Relaxed structures: GaAlO3

Superlattices of GaAlO3 and ScAlO3 were built with (001) interfaces. Each has n planes of Ga and then n of Sc, and n was varied. Indices refer to the conventional cell of the ordered crystal (Cm). Each stands free: its atoms and lattice relaxed, so the two kinds of layer share one in-plane lattice. The two pure crystals are given unstrained, in the same structure.

ScGaAl2O6 (Cm), 1 + 1 superlattice, relaxed in PBEsol (VASP):
{"group": "Cm", "cell": {"a": 12.27, "b": 3.048, "c": 5.796, "beta": 103.15}, "sites": [["Al", "2a", 0.0958, 0, 0.7989], ["Al", "2a", 0.1561, 0.5, 0.3103], ["Ga", "2a", 0.4138, 0.5, 0.2091], ["O", "2a", 0.0174, 0.5, 0.7537], ["O", "2a", 0.1551, 0, 0.1097], ["O", "2a", 0.166, 0, 0.5553], ["O", "2a", 0.3183, 0.5, 0.4162], ["O", "2a", 0.3341, 0.5, 0.9025], ["O", "2a", 0.4993, 0, 0.2632], ["Sc", "2a", 0.344, 0, 0.6812]]}

ScGaAl2O6 (Cm), 2 + 2 superlattice, relaxed in PBEsol (VASP):
{"group": "Cm", "cell": {"a": 11.471, "b": 3.007, "c": 12.215, "beta": 105.79}, "sites": [["Al", "2a", 0.3442, 0, 0.843], ["Al", "2a", 0.3471, 0, 0.33], ["Al", "2a", 0.3629, 0.5, 0.5928], ["Al", "2a", 0.398, 0.5, 0.0933], ["Ga", "2a", 0.1021, 0, 0.9077], ["Ga", "2a", 0.1595, 0.5, 0.1524], ["O", "2a", 0.0102, 0.5, 0.8832], ["O", "2a", 0.0111, 0.5, 0.3896], ["O", "2a", 0.1694, 0, 0.7865], ["O", "2a", 0.1765, 0, 0.2604], ["O", "2a", 0.19, 0, 0.0577], ["O", "2a", 0.2, 0, 0.5736], ["O", "2a", 0.303, 0.5, 0.4303], ["O", "2a", 0.3343, 0.5, 0.9421], ["O", "2a", 0.3362, 0.5, 0.7363], ["O", "2a", 0.347, 0.5, 0.2254], ["O", "2a", 0.4563, 0, 0.6091], ["O", "2a", 0.4863, 0, 0.1165], ["Sc", "2a", 0.1257, 0, 0.4045], ["Sc", "2a", 0.1402, 0.5, 0.6656]]}

ScAlO3 (Cm), relaxed in PBEsol (VASP):
{"group": "Cm", "cell": {"a": 12.513, "b": 3.109, "c": 5.914, "beta": 104.85}, "sites": [["Al", "2a", 0.0948, 0, 0.7962], ["Al", "2a", 0.1583, 0.5, 0.3094], ["O", "2a", 0.008, 0.5, 0.2565], ["O", "2a", 0.0161, 0.5, 0.7467], ["O", "2a", 0.1575, 0, 0.1074], ["O", "2a", 0.1643, 0, 0.559], ["O", "2a", 0.3135, 0.5, 0.4275], ["O", "2a", 0.3327, 0.5, 0.8945], ["Sc", "2a", 0.3397, 0, 0.6847], ["Sc", "2a", 0.415, 0.5, 0.2181]]}
